Relaxed structures: CdIn2Te4

In CdIn2Te4, every Cd atom was replaced by Mg, Ca or Zn. Each began in the structure of CdIn2Te4, and the atoms and the lattice relaxed within its symmetry.

CdIn2Te4 (I-4), relaxed in WC (GPAW):
{"group": "I-4", "cell": {"a": 6.215, "c": 12.391}, "sites": [["Cd", "2a", 0, 0, 0], ["In", "2b", 0, 0, 0.5], ["In", "2d", 0, 0.5, 0.75], ["Te", "8g", 0.2193, 0.2785, 0.3606]]}

CdIn2Te4 (I-4), relaxed in AM05 (SIESTA):
{"group": "I-4", "cell": {"a": 6.261, "c": 12.499}, "sites": [["Cd", "2a", 0, 0, 0], ["In", "2b", 0, 0, 0.5], ["In", "2d", 0, 0.5, 0.75], ["Te", "8g", 0.2202, 0.2784, 0.3611]]}

MgIn2Te4 (I-4), relaxed in PBEsol (VASP):
{"group": "I-4", "cell": {"a": 6.229, "c": 12.451}, "sites": [["In", "2b", 0, 0, 0.5], ["In", "2d", 0, 0.5, 0.75], ["Mg", "2a", 0, 0, 0], ["Te", "8g", 0.2222, 0.2775, 0.3619]]}

MgIn2Te4 (I-4), relaxed in AM05 (SIESTA):
{"group": "I-4", "cell": {"a": 6.275, "c": 12.516}, "sites": [["In", "2b", 0, 0, 0.5], ["In", "2d", 0, 0.5, 0.75], ["Mg", "2a", 0, 0, 0], ["Te", "8g", 0.2219, 0.2769, 0.3618]]}

CaIn2Te4 (I-4), relaxed in WC (GPAW):
{"group": "I-4", "cell": {"a": 7.29, "c": 9.099}, "sites": [["Ca", "2a", 0, 0, 0], ["In", "2b", 0, 0, 0.5], ["In", "2d", 0, 0.5, 0.75], ["Te", "8g", 0.2167, 0.2365, 0.3352]]}

CaIn2Te4 (I-4), relaxed in AM05 (SIESTA):
{"group": "I-4", "cell": {"a": 7.325, "c": 9.224}, "sites": [["Ca", "2a", 0, 0, 0], ["In", "2b", 0, 0, 0.5], ["In", "2d", 0, 0.5, 0.75], ["Te", "8g", 0.2172, 0.2371, 0.3357]]}

ZnIn2Te4 (I-4), relaxed in AM05 (SIESTA):
{"group": "I-4", "cell": {"a": 6.129, "c": 12.358}, "sites": [["In", "2b", 0, 0, 0.5], ["In", "2d", 0, 0.5, 0.75], ["Te", "8g", 0.2076, 0.7308, 0.1339], ["Zn", "2a", 0, 0, 0]]}

MgIn2Te4 (I-4), held on the lattice of CdIn2Te4, relaxed in PBEsol (VASP):
{"group": "I-4", "cell": {"a": 6.236, "c": 12.422}, "sites": [["In", "2b", 0, 0, 0.5], ["In", "2d", 0, 0.5, 0.75], ["Mg", "2a", 0, 0, 0], ["Te", "8g", 0.2222, 0.2774, 0.3619]]}

MgIn2Te4 (I-4), held on the lattice of CdIn2Te4, relaxed in AM05 (SIESTA):
{"group": "I-4", "cell": {"a": 6.261, "c": 12.499}, "sites": [["In", "2b", 0, 0, 0.5], ["In", "2d", 0, 0.5, 0.75], ["Mg", "2a", 0, 0, 0], ["Te", "8g", 0.2214, 0.2775, 0.3616]]}
